Relaxed structures: Ni2P2O7

One point defect at a time was put into Ni2P2O7: O vacancy (site 1 of 4); P vacancy; Ni vacancy. The perfect cell has 44 atoms. Its lattice was held, and the atoms relaxed.

A neutral O vacancy (site 1 of 4) in Ni2P2O7 (P21/c), 44-atom cell, spin-polarized, not the ground state, relaxed in r2SCAN:
{"group": "P-1", "cell": {"a": 6.403, "b": 7.273, "c": 9.876, "alpha": 90.0, "beta": 90.0, "gamma": 98.81}, "sites": [["Ni", "2i", 0.0108, 0.0801, 0.6521], ["Ni", "2i", 0.2508, 0.6687, 0.1704], ["Ni", "2i", 0.2524, 0.8271, 0.8496], ["Ni", "2i", 0.4967, 0.4022, 0.3355], ["O", "1g", 0, 0.5, 0.5], ["O", "2i", 0.0416, 0.0831, 0.1773], ["O", "2i", 0.0448, 0.1727, 0.4549], ["O", "2i", 0.0548, 0.3161, 0.7891], ["O", "2i", 0.1972, 0.4351, 0.2969], ["O", "2i", 0.2002, 0.6643, 0.6866], ["O", "2i", 0.2121, 0.564, 0.9624], ["O", "2i", 0.2456, 0.2219, 0.9823], ["O", "2i", 0.2919, 0.8588, 0.339], ["O", "2i", 0.294, 0.9085, 0.0501], ["O", "2i", 0.3127, 0.0453, 0.6805], ["O", "2i", 0.4431, 0.1878, 0.1935], ["O", "2i", 0.4522, 0.409, 0.811], ["O", "2i", 0.4661, 0.2978, 0.5174], ["P", "2i", 0.0118, 0.3535, 0.3864], ["P", "2i", 0.2385, 0.3889, 0.883], ["P", "2i", 0.2571, 0.096, 0.1089], ["P", "2i", 0.4959, 0.1131, 0.5833]]}

A neutral O vacancy (site 1 of 4) in Ni2P2O7 (P21/c), 44-atom cell, spin-polarized, not the ground state, relaxed in PBEsol:
{"group": "P-1", "cell": {"a": 6.396, "b": 7.244, "c": 9.828, "alpha": 90.0, "beta": 90.0, "gamma": 98.81}, "sites": [["Ni", "2i", 0.011, 0.0796, 0.6525], ["Ni", "2i", 0.2501, 0.6696, 0.171], ["Ni", "2i", 0.2533, 0.8267, 0.8494], ["Ni", "2i", 0.4948, 0.4009, 0.3346], ["O", "1g", 0, 0.5, 0.5], ["O", "2i", 0.0394, 0.0824, 0.1784], ["O", "2i", 0.0458, 0.1703, 0.4553], ["O", "2i", 0.0534, 0.3162, 0.7862], ["O", "2i", 0.1979, 0.4345, 0.2944], ["O", "2i", 0.203, 0.6651, 0.687], ["O", "2i", 0.2102, 0.567, 0.9621], ["O", "2i", 0.2438, 0.2222, 0.9822], ["O", "2i", 0.2906, 0.8582, 0.3378], ["O", "2i", 0.2953, 0.9067, 0.0498], ["O", "2i", 0.311, 0.0453, 0.6825], ["O", "2i", 0.4447, 0.1879, 0.1952], ["O", "2i", 0.4542, 0.4095, 0.8102], ["O", "2i", 0.4646, 0.2991, 0.5166], ["P", "2i", 0.0115, 0.3523, 0.3855], ["P", "2i", 0.238, 0.3904, 0.8818], ["P", "2i", 0.2567, 0.0952, 0.1097], ["P", "2i", 0.4954, 0.1134, 0.5837]]}

A neutral P vacancy in Ni2P2O7 (P21/c), 44-atom cell, spin-polarized, not the ground state, relaxed in r2SCAN:
43
Lattice="-3.7915 0 -5.1603 5.1323 0 -5.1528 0 -9.8763 0" pbc="T T T"
P 0.63 -1.073 -9.51
O 0.67 -7.002 -9.027
O 1.712 -1.991 -8.925
P 1.749 -6.068 -8.446
O -0.11 -0.298 -8.426
Ni -0.699 -8.148 -8.108
O -0.656 -3.174 -7.921
O 0.942 -5.028 -7.63
O 2.638 -6.81 -7.456
Ni 2.932 -1.405 -7.428
O 2.379 -9.589 -7.32
P 0.241 -3.84 -6.878
O 0.05 -7.713 -6.547
O 1.358 -2.953 -6.376
O 3.934 -4.608 -5.846
O -0.586 -4.529 -5.783
Ni -1.068 -6.546 -5.591
Ni 3.297 -6.683 -5.511
O -1.001 -1.8 -5.359
O 3.487 -1.775 -5.336
O 0.608 -9.764 -5.199
O -2.177 -8.092 -4.937
Ni -2.037 -3.378 -4.72
Ni 2.407 -3.376 -4.74
O 2.421 -8.064 -4.612
O 1.84 -5.397 -4.572
P 0.035 -1.048 -4.472
O -2.602 -5.361 -4.385
O -0.078 -6.972 -3.929
O 1.072 -2.021 -3.844
P 1.005 -6.027 -3.458
O -0.775 -0.475 -3.226
Ni -1.498 -8.452 -2.962
O 0.278 -4.855 -2.728
O -1.374 -3.103 -2.72
O 1.933 -6.644 -2.398
Ni 2.128 -1.506 -2.185
O 1.597 -9.367 -1.973
P -0.424 -3.843 -1.754
O -0.393 -7.901 -1.343
O 0.686 -2.957 -1.211
P 0.76 -8.774 -0.841
O 0.097 -0.108 -0.129

A neutral Ni vacancy in Ni2P2O7 (P21/c), 44-atom cell, spin-polarized, not the ground state, relaxed in r2SCAN:
43
Lattice="-3.7915 0 -5.1603 5.1323 0 -5.1528 0 -9.8763 0" pbc="T T T"
P 0.494 -1.048 -9.446
O 0.607 -6.881 -9.041
O 1.614 -1.856 -8.882
P 1.834 -6.014 -8.705
O -0.375 -0.404 -8.351
O 1.29 -4.625 -8.209
O -0.683 -3.216 -7.885
O 2.652 -6.644 -7.566
Ni 2.747 -1.612 -7.338
P 0.416 -3.94 -7.086
O 2.172 -9.515 -7.016
O 0.248 -7.985 -6.475
O 1.394 -2.989 -6.39
O -0.134 -4.972 -6.148
P 1.409 -8.799 -5.899
O 3.961 -4.491 -5.742
Ni -1.04 -6.587 -5.625
Ni 3.393 -6.414 -5.565
O -0.858 -1.641 -5.5
O 3.388 -1.766 -5.298
O 4.876 -9.726 -5.098
O 2.356 -8.001 -5.003
O 0.836 -9.797 -4.853
O -2.121 -8.202 -4.949
O -2.491 -5.632 -4.77
Ni 2.389 -3.383 -4.681
O 1.895 -5.313 -4.414
P -0.084 -1.118 -4.347
O -0.036 -6.899 -3.912
O 0.972 -2.08 -3.766
P 1.059 -6.008 -3.337
O -0.939 -0.467 -3.24
Ni -1.453 -8.333 -2.968
Ni 2.997 -8.345 -3.009
O -1.329 -3.125 -2.664
O 0.394 -4.895 -2.471
O 1.974 -6.776 -2.38
Ni 2.008 -1.647 -2.066
O 1.38 -9.532 -1.886
P -0.362 -3.765 -1.674
O -0.357 -7.778 -1.347
O 0.65 -2.768 -1.183
P 0.657 -8.778 -0.784

A neutral Ni vacancy in Ni2P2O7 (P21/c), 44-atom cell, spin-polarized, not the ground state, relaxed in PBEsol:
43
Lattice="-3.7877 0 -5.1534 5.1104 0 -5.1336 0 -9.8275 0" pbc="T T T"
P 0.487 -1.052 -9.416
O 0.578 -6.873 -9.018
O 1.63 -1.852 -8.868
P 1.816 -5.995 -8.682
O -0.374 -0.386 -8.315
O 1.272 -4.602 -8.181
Ni -0.8 -8.295 -8.145
O -0.69 -3.178 -7.893
O 2.634 -6.629 -7.527
Ni 2.729 -1.594 -7.31
P 0.392 -3.918 -7.054
O 2.186 -9.455 -7.023
O 0.235 -7.941 -6.468
O 1.378 -2.947 -6.358
O -0.169 -4.928 -6.102
P 1.41 -8.752 -5.895
O 3.931 -4.467 -5.7
Ni -1.048 -6.573 -5.608
Ni 3.374 -6.375 -5.533
O -0.886 -1.644 -5.487
O 3.357 -1.78 -5.274
O 4.821 -9.691 -5.133
O 2.353 -7.948 -4.977
O 0.864 -9.776 -4.856
O -2.123 -8.174 -4.919
O -2.488 -5.6 -4.766
Ni 2.391 -3.375 -4.677
O 1.886 -5.284 -4.414
P -0.091 -1.127 -4.338
O -0.045 -6.901 -3.905
O 0.966 -2.102 -3.749
P 1.045 -5.984 -3.329
O -0.923 -0.448 -3.217
Ni -1.45 -8.283 -2.952
O -1.36 -3.113 -2.676
O 0.372 -4.875 -2.466
O 1.977 -6.746 -2.364
Ni 2 -1.641 -2.073
O 1.389 -9.466 -1.909
P -0.379 -3.72 -1.674
O -0.36 -7.703 -1.353
O 0.655 -2.744 -1.163
P 0.656 -8.725 -0.791
